Relaxed structures: AlZrCN

Biaxial strain was applied to AlZrCN in the (001) plane. Positive strain is tensile. Indices refer to the conventional cell of the ordered crystal (P4/mmm). The atoms and the rest of the lattice relaxed, so that the only stress is the imposed one.

AlZrCN (P4/mmm), relaxed in PBEsol (VASP):
{"group": "P4/mmm", "cell": {"a": 3.124, "c": 4.527}, "sites": [["Al", "1d", 0.5, 0.5, 0.5], ["C", "1b", 0, 0, 0.5], ["N", "1c", 0.5, 0.5, 0], ["Zr", "1a", 0, 0, 0]]}

AlZrCN (P4/mmm), -1.5% biaxial strain in the (001) plane, relaxed in PBEsol (VASP):
{"group": "P4/mmm", "cell": {"a": 3.077, "c": 4.577}, "sites": [["Al", "1d", 0.5, 0.5, 0.5], ["C", "1b", 0, 0, 0.5], ["N", "1c", 0.5, 0.5, 0], ["Zr", "1a", 0, 0, 0]]}

AlZrCN (P4/mmm), -0.75% biaxial strain in the (001) plane, relaxed in PBEsol (VASP):
{"group": "P4/mmm", "cell": {"a": 3.101, "c": 4.552}, "sites": [["Al", "1d", 0.5, 0.5, 0.5], ["C", "1b", 0, 0, 0.5], ["N", "1c", 0.5, 0.5, 0], ["Zr", "1a", 0, 0, 0]]}

AlZrCN (P4/mmm), +0.75% biaxial strain in the (001) plane, relaxed in PBEsol (VASP):
{"group": "P4/mmm", "cell": {"a": 3.147, "c": 4.504}, "sites": [["Al", "1d", 0.5, 0.5, 0.5], ["C", "1b", 0, 0, 0.5], ["N", "1c", 0.5, 0.5, 0], ["Zr", "1a", 0, 0, 0]]}

AlZrCN (P4/mmm), +1.5% biaxial strain in the (001) plane, relaxed in PBEsol (VASP):
{"group": "P4/mmm", "cell": {"a": 3.171, "c": 4.481}, "sites": [["Al", "1d", 0.5, 0.5, 0.5], ["C", "1b", 0, 0, 0.5], ["N", "1c", 0.5, 0.5, 0], ["Zr", "1a", 0, 0, 0]]}

AlZrCN (P4/mmm), +1.5% biaxial strain in the (001) plane, other dimensions held, relaxed in PBEsol (VASP):
{"group": "P4/mmm", "cell": {"a": 3.171, "c": 4.527}, "sites": [["Al", "1d", 0.5, 0.5, 0.5], ["C", "1b", 0, 0, 0.5], ["N", "1c", 0.5, 0.5, 0], ["Zr", "1a", 0, 0, 0]]}
